Relaxed structures: Pb2Ge2STe3

In Pb2Ge2STe3, every Pb atom was replaced by Mn, Ni or Cu. Each began in the structure of Pb2Ge2STe3, and the atoms and the lattice relaxed within its symmetry.

Pb2Ge2STe3 (R3m), relaxed in N12 (VASP):
{"group": "R3m", "cell": {"a": 4.252, "c": 44.191}, "sites": [["Ge", "3a", 0, 0, 0.2526], ["Ge", "3a", 0, 0, 0.998], ["Pb", "3a", 0, 0, 0.4979], ["Pb", "3a", 0, 0, 0.736], ["S", "3a", 0, 0, 0.3723], ["Te", "3a", 0, 0, 0.1242], ["Te", "3a", 0, 0, 0.632], ["Te", "3a", 0, 0, 0.887]]}

Pb2Ge2STe3 (R3m), relaxed in r2SCAN+rVV10 (our DFT code):
{"group": "R3m", "cell": {"a": 4.272, "c": 43.673}, "sites": [["Ge", "3a", 0, 0, 0.253], ["Ge", "3a", 0, 0, 0.9988], ["Pb", "3a", 0, 0, 0.4984], ["Pb", "3a", 0, 0, 0.7367], ["S", "3a", 0, 0, 0.3718], ["Te", "3a", 0, 0, 0.1236], ["Te", "3a", 0, 0, 0.6317], ["Te", "3a", 0, 0, 0.886]]}

Mn2Ge2STe3 (R3m), spin-polarized, not the ground state, unstable to distortion according to a learned potential, relaxed in PBEsol (our DFT code):
{"group": "R3m", "cell": {"a": 3.982, "c": 39.295}, "sites": [["Ge", "3a", 0, 0, 0.7499], ["Ge", "3a", 0, 0, 0.9924], ["Mn", "3a", 0, 0, 0.2567], ["Mn", "3a", 0, 0, 0.5046], ["S", "3a", 0, 0, 0.6193], ["Te", "3a", 0, 0, 0.1287], ["Te", "3a", 0, 0, 0.37], ["Te", "3a", 0, 0, 0.8783]]}

Mn2Ge2STe3 (R3m), spin-polarized, not the ground state, unstable to distortion according to a learned potential, relaxed in N12 (VASP):
{"group": "R3m", "cell": {"a": 3.898, "c": 38.934}, "sites": [["Ge", "3a", 0, 0, 0.0095], ["Ge", "3a", 0, 0, 0.2496], ["Mn", "3a", 0, 0, 0.4938], ["Mn", "3a", 0, 0, 0.7453], ["S", "3a", 0, 0, 0.3823], ["Te", "3a", 0, 0, 0.1216], ["Te", "3a", 0, 0, 0.6296], ["Te", "3a", 0, 0, 0.8683]]}

Mn2Ge2STe3 (R3m), spin-polarized, not the ground state, unstable to distortion according to a learned potential, relaxed in r2SCAN+rVV10 (our DFT code):
{"group": "R3m", "cell": {"a": 4.065, "c": 39.8}, "sites": [["Ge", "3a", 0, 0, 0.7499], ["Ge", "3a", 0, 0, 0.9946], ["Mn", "3a", 0, 0, 0.2579], ["Mn", "3a", 0, 0, 0.5044], ["S", "3a", 0, 0, 0.6196], ["Te", "3a", 0, 0, 0.1264], ["Te", "3a", 0, 0, 0.3698], ["Te", "3a", 0, 0, 0.8774]]}

Mn2Ge2STe3 (R3m), spin-polarized, not the ground state, unstable to distortion according to a learned potential, relaxed in HSE06 (our DFT code):
{"group": "R3m", "cell": {"a": 4.094, "c": 40.205}, "sites": [["Ge", "3a", 0, 0, 0.0049], ["Ge", "3a", 0, 0, 0.2499], ["Mn", "3a", 0, 0, 0.495], ["Mn", "3a", 0, 0, 0.7415], ["S", "3a", 0, 0, 0.3803], ["Te", "3a", 0, 0, 0.123], ["Te", "3a", 0, 0, 0.6305], ["Te", "3a", 0, 0, 0.8749]]}

Ni2Ge2STe3 (R3m), relaxed in PBEsol (our DFT code):
{"group": "R3m", "cell": {"a": 3.787, "c": 40.405}, "sites": [["Ge", "3a", 0, 0, 0.7494], ["Ge", "3a", 0, 0, 0.9789], ["Ni", "3a", 0, 0, 0.2817], ["Ni", "3a", 0, 0, 0.5031], ["S", "3a", 0, 0, 0.6035], ["Te", "3a", 0, 0, 0.1377], ["Te", "3a", 0, 0, 0.3762], ["Te", "3a", 0, 0, 0.8695]]}

Ni2Ge2STe3 (R3m), relaxed in N12 (VASP):
{"group": "R3m", "cell": {"a": 3.782, "c": 41.816}, "sites": [["Ge", "3a", 0, 0, 0.7496], ["Ge", "3a", 0, 0, 0.9772], ["Ni", "3a", 0, 0, 0.2821], ["Ni", "3a", 0, 0, 0.5019], ["S", "3a", 0, 0, 0.6056], ["Te", "3a", 0, 0, 0.1385], ["Te", "3a", 0, 0, 0.3783], ["Te", "3a", 0, 0, 0.8668]]}

Ni2Ge2STe3 (R3m), relaxed in r2SCAN+rVV10 (our DFT code):
{"group": "R3m", "cell": {"a": 3.81, "c": 41.899}, "sites": [["Ge", "3a", 0, 0, 0.0233], ["Ge", "3a", 0, 0, 0.2498], ["Ni", "3a", 0, 0, 0.4977], ["Ni", "3a", 0, 0, 0.7181], ["S", "3a", 0, 0, 0.3962], ["Te", "3a", 0, 0, 0.1322], ["Te", "3a", 0, 0, 0.6206], ["Te", "3a", 0, 0, 0.8621]]}

Ni2Ge2STe3 (R3m), relaxed in HSE06 (our DFT code):
{"group": "R3m", "cell": {"a": 3.833, "c": 43.355}, "sites": [["Ge", "3a", 0, 0, 0.7509], ["Ge", "3a", 0, 0, 0.9759], ["Ni", "3a", 0, 0, 0.2834], ["Ni", "3a", 0, 0, 0.5], ["S", "3a", 0, 0, 0.6067], ["Te", "3a", 0, 0, 0.1372], ["Te", "3a", 0, 0, 0.3819], ["Te", "3a", 0, 0, 0.8641]]}

Cu2Ge2STe3 (R3m), unstable to distortion according to a learned potential, relaxed in PBEsol (our DFT code):
{"group": "R3m", "cell": {"a": 3.856, "c": 38.467}, "sites": [["Cu", "3a", 0, 0, 0.4945], ["Cu", "3a", 0, 0, 0.7449], ["Ge", "3a", 0, 0, 0.0115], ["Ge", "3a", 0, 0, 0.2483], ["S", "3a", 0, 0, 0.3825], ["Te", "3a", 0, 0, 0.1212], ["Te", "3a", 0, 0, 0.6294], ["Te", "3a", 0, 0, 0.8677]]}

Cu2Ge2STe3 (R3m), unstable to distortion according to a learned potential, relaxed in N12 (VASP):
{"group": "R3m", "cell": {"a": 3.834, "c": 38.674}, "sites": [["Cu", "3a", 0, 0, 0.2557], ["Cu", "3a", 0, 0, 0.5057], ["Ge", "3a", 0, 0, 0.7517], ["Ge", "3a", 0, 0, 0.9886], ["S", "3a", 0, 0, 0.618], ["Te", "3a", 0, 0, 0.1313], ["Te", "3a", 0, 0, 0.3707], ["Te", "3a", 0, 0, 0.8783]]}

Cu2Ge2STe3 (R3m), unstable to distortion according to a learned potential, relaxed in r2SCAN+rVV10 (our DFT code):
{"group": "R3m", "cell": {"a": 3.885, "c": 38.724}, "sites": [["Cu", "3a", 0, 0, 0.254], ["Cu", "3a", 0, 0, 0.5054], ["Ge", "3a", 0, 0, 0.7516], ["Ge", "3a", 0, 0, 0.9893], ["S", "3a", 0, 0, 0.6188], ["Te", "3a", 0, 0, 0.1311], ["Te", "3a", 0, 0, 0.3711], ["Te", "3a", 0, 0, 0.8786]]}

Cu2Ge2STe3 (R3m), unstable to distortion according to a learned potential, relaxed in HSE06 (our DFT code):
{"group": "R3m", "cell": {"a": 3.892, "c": 39.269}, "sites": [["Cu", "3a", 0, 0, 0.4952], ["Cu", "3a", 0, 0, 0.747], ["Ge", "3a", 0, 0, 0.0113], ["Ge", "3a", 0, 0, 0.2488], ["S", "3a", 0, 0, 0.379], ["Te", "3a", 0, 0, 0.1216], ["Te", "3a", 0, 0, 0.6271], ["Te", "3a", 0, 0, 0.8701]]}

Ni2Ge2STe3 (R3m), held on the lattice of Pb2Ge2STe3, relaxed in r2SCAN (our DFT code):
{"group": "R3m", "cell": {"a": 4.29, "c": 44.776}, "sites": [["Ge", "3a", 0, 0, 0.7404], ["Ge", "3a", 0, 0, 0.9948], ["Ni", "3a", 0, 0, 0.3182], ["Ni", "3a", 0, 0, 0.4791], ["S", "3a", 0, 0, 0.6363], ["Te", "3a", 0, 0, 0.1179], ["Te", "3a", 0, 0, 0.3755], ["Te", "3a", 0, 0, 0.8378]]}

Ni2Ge2STe3 (R3m), held on the lattice of Pb2Ge2STe3, relaxed in PBEsol (our DFT code):
{"group": "R3m", "cell": {"a": 4.251, "c": 42.664}, "sites": [["Ge", "3a", 0, 0, 0.0061], ["Ge", "3a", 0, 0, 0.2583], ["Ni", "3a", 0, 0, 0.5189], ["Ni", "3a", 0, 0, 0.6849], ["S", "3a", 0, 0, 0.3658], ["Te", "3a", 0, 0, 0.1604], ["Te", "3a", 0, 0, 0.6248], ["Te", "3a", 0, 0, 0.8809]]}

Ni2Ge2STe3 (R3m), held on the lattice of Pb2Ge2STe3, relaxed in N12 (VASP):
{"group": "R3m", "cell": {"a": 4.252, "c": 44.259}, "sites": [["Ge", "3a", 0, 0, 0.741], ["Ge", "3a", 0, 0, 0.9964], ["Ni", "3a", 0, 0, 0.3181], ["Ni", "3a", 0, 0, 0.4776], ["S", "3a", 0, 0, 0.6385], ["Te", "3a", 0, 0, 0.1177], ["Te", "3a", 0, 0, 0.3761], ["Te", "3a", 0, 0, 0.8346]]}

Ni2Ge2STe3 (R3m), held on the lattice of Pb2Ge2STe3, relaxed in r2SCAN+rVV10 (our DFT code):
{"group": "R3m", "cell": {"a": 4.271, "c": 43.814}, "sites": [["Ge", "3a", 0, 0, 0.0061], ["Ge", "3a", 0, 0, 0.2591], ["Ni", "3a", 0, 0, 0.5194], ["Ni", "3a", 0, 0, 0.6834], ["S", "3a", 0, 0, 0.3657], ["Te", "3a", 0, 0, 0.16], ["Te", "3a", 0, 0, 0.6248], ["Te", "3a", 0, 0, 0.8813]]}

Ni2Ge2STe3 (R3m), held on the lattice of Pb2Ge2STe3, relaxed in HSE06 (our DFT code):
{"group": "R3m", "cell": {"a": 4.281, "c": 44.391}, "sites": [["Ge", "3a", 0, 0, 0.7402], ["Ge", "3a", 0, 0, 0.9943], ["Ni", "3a", 0, 0, 0.3162], ["Ni", "3a", 0, 0, 0.4797], ["S", "3a", 0, 0, 0.6361], ["Te", "3a", 0, 0, 0.1195], ["Te", "3a", 0, 0, 0.3754], ["Te", "3a", 0, 0, 0.8386]]}
